Co2SbAsO2 (P21)

This crystal was derived from CoAsS (Pca21) by replacing 50% of the As by Sb in an ordered pattern, then replacing S by O.

Structure relaxed by HSE06 in our DFT code. Also run on that structure: PBEsol+U (VASP; U = 4 eV on Co d). Relaxed separately: r2SCAN (our DFT code).

Computing times, on virtual CPUs of a shared AMD EPYC server
Method | k-points | One run
HSE06 (our DFT code) | 3×3×3 | 2.3 min on 1 CPU
r2SCAN (our DFT code) | 4×4×4 | 71 s on 1 CPU
PBEsol+U (VASP) | 4×4×4 | not given
r2SCAN+rVV10 (our DFT code) | 4×4×4 | 48 s on 1 CPU
TASK (GPAW) | 4×4×4 | not given
SOGGA11-X (VASP) | 2×2×2 | not given
One run is the wall time to compute the 12-atom cell from scratch, at fixed geometry with those k-points, plus any analysis of its bands, orbitals and charges, which differs between methods. Semilocal runs correct the energies, forces and stresses of HSE06 (our DFT code) for a coarse k-mesh, and a single run's time leaves them out.

The properties listed below are for a state with no moment on Co. Spin-orbit coupling is left out of the properties listed below, though the crystal holds Sb. The HSE06 k-mesh is coarse, which can put its gap about 0.05 eV off.

data_Co2SbAsO2
_symmetry_space_group_name_H-M 'P21'
_symmetry_Int_Tables_number 4
_cell_length_a 5.297
_cell_length_b 5.336
_cell_length_c 5.301
_cell_angle_alpha 90
_cell_angle_beta 90.5
_cell_angle_gamma 90
loop_
_atom_site_label
_atom_site_fract_x
_atom_site_fract_y
_atom_site_fract_z
O1 0.8887 0.3899 0.1288
O2 0.6014 0.9008 0.1329
Co1 0.9912 0.0118 0.2076
Co2 0.5263 0.4918 0.2243
Sb1 0.1064 0.6029 0.3536
As1 0.4011 0.0961 0.3378

Band gap (eV): HSE06 gives 1.99, r2SCAN gives 0.91, PBEsol+U gives 0.96
Formation energy (eV/atom): HSE06 gives −0.545, r2SCAN gives −0.594
Volume per atom (Å³): HSE06 gives 12.48, r2SCAN gives 12.58
Harmonic-mean electron mass (m_e): r2SCAN gives 1.020, PBEsol+U gives 1.024
Harmonic-mean hole mass (m_e): r2SCAN gives 2.41, PBEsol+U gives 0.80

In HSE06 the gap is indirect. SOGGA11-X typically makes a semiconductor's gap 1.6 eV too wide. The hybrid SOGGA11-X in the program VASP disagrees on the band gap, giving 3.78 eV.

At 0 K, HSE06 finds no imaginary vibration at the zone centre.